Relaxed structures: SnSiS4

In SnSiS4, one S atom in 16 (next to 2 Si) was replaced by As or Br. All runs used one cell of 24 atoms, in which the atoms and the lattice relaxed.

As substituting for S (next to 2 Si) in SnSiS4 (P-4m2), 1 in 16, spin-polarized, relaxed in PBE+D3(BJ) (VASP):
24
Lattice="0 7.1639 0 -7.0179 0 0 3.5089 3.582 10.9965" pbc="T T T"
Sn -5.264 1.791 0.03
Sn -1.754 1.791 0.03
Sn -5.259 5.373 0.002
Sn -1.759 5.373 0.002
S -5.258 3.592 1.617
S -1.76 3.592 1.617
S -5.258 7.154 1.617
S -1.76 7.154 1.617
As 0 1.791 3.922
S -3.509 1.791 4.213
S -3.509 5.373 4.213
S 0 5.373 4.222
Si -3.509 3.611 5.532
Si 0 3.609 5.477
Si -3.509 7.135 5.532
Si 0 7.137 5.477
S -1.76 3.591 6.819
S 1.76 3.591 6.819
S -1.76 7.155 6.819
S 1.76 7.155 6.819
S -3.509 5.373 9.407
S 0 5.373 9.407
S -3.509 8.955 9.384
S 0 8.955 9.37

Br substituting for S (next to 2 Si) in SnSiS4 (P-4m2), 1 in 16, spin-polarized, relaxed in PBE+D3(BJ) (VASP):
24
Lattice="0 7.3366 0 -7.0722 0 0 3.5361 3.6683 10.8476" pbc="T T T"
Sn -5.305 1.834 0.019
Sn -1.767 1.834 0.019
Sn -5.302 5.502 0.012
Sn -1.77 5.502 0.012
S -5.296 3.671 1.584
S -1.776 3.671 1.584
S -5.296 7.334 1.584
S -1.776 7.334 1.584
Br 0 1.834 4.124
S -3.536 5.502 4.138
S 0 5.502 4.104
S -3.536 1.834 4.173
Si -3.536 3.688 5.374
Si -3.536 7.317 5.374
Si 0 3.861 5.464
Si 0 7.144 5.464
S -1.766 3.685 6.716
S 1.766 3.685 6.716
S -1.766 7.319 6.716
S 1.766 7.319 6.716
S -3.536 9.171 9.247
S 0 9.171 9.244
S -3.536 5.502 9.252
S 0 5.502 9.255
